Monoclinic NbW2S3Te3 from first principles

The starting structure is that of WS2 (R3m), with 1/3 of the W replaced by Nb and 1/2 of the S replaced by Te in one ordered arrangement.

Method
Our DFT code relaxed the cell in r2SCAN+rVV10, with our DFT code's soft PAW datasets, plane waves to 500 eV, Gaussian smearing of 0.1 eV. That geometry also served for the hybrid HSE06 (our DFT code). A copy was also relaxed with rVV10 (our DFT code).

Computing times, on virtual CPUs of a shared AMD EPYC server
Method | k-points | One run
r2SCAN+rVV10 (our DFT code) | 9×9×9 | 2 min on 4 CPUs
r2SCAN+rVV10 (VASP) | 9×9×9 | not given
rVV10 (our DFT code) | 9×9×9 | 2.4 min on 2 CPUs
r2SCAN (our DFT code) | 9×9×9 | 3.8 min on 6 CPUs
TASK (VASP) | 9×9×9 | not given
HSE06 (our DFT code) | 9×9×9 | 2.4 min on 16 CPUs
One run is the wall time to compute the 9-atom cell from scratch, at fixed geometry with those k-points, plus any analysis of its bands, orbitals and charges, which differs between methods.

The formation energy's elemental references include the S8 molecule. HSE06 tends to make a metal's bands too wide and its moments too large, so a GGA is often nearer to measurement. The density of states is a broadened average over interpolated bands, and can be 20% or more from the value at the Fermi level itself.

Structure
The crystal is monoclinic (Cm). Its primitive cell in extended XYZ format, in Å:
9
Lattice="0 -3.4183 0 6.8464 1.7092 -0.0442 1.1552 -1.7092 8.7683" pbc="T T T"
S 5.748 -1.709 3.952
S 1.933 -3.418 3.692
S 5.531 0 1.222
Nb 6.833 -1.709 0.081
Te 5.866 -3.418 7.011
Te 2.568 -1.709 6.483
Te 2.062 -1.709 0.875
W 7.461 -1.709 5.634
W 7.19 0 2.954

Properties
Property | Method and value
Formation energy (eV/atom) | r2SCAN+rVV10 gives −0.636, rVV10 gives −0.523
Volume per atom (Å³) | r2SCAN+rVV10 gives 22.82, rVV10 gives 23.52
Density of states at E_F (states/eV per atom) | r2SCAN+rVV10 gives 0.37, HSE06 gives 0.28, rVV10 gives 0.42

It has no band gap in r2SCAN+rVV10, and the states at the Fermi level are mainly Nb d and W d. It has none in HSE06 either.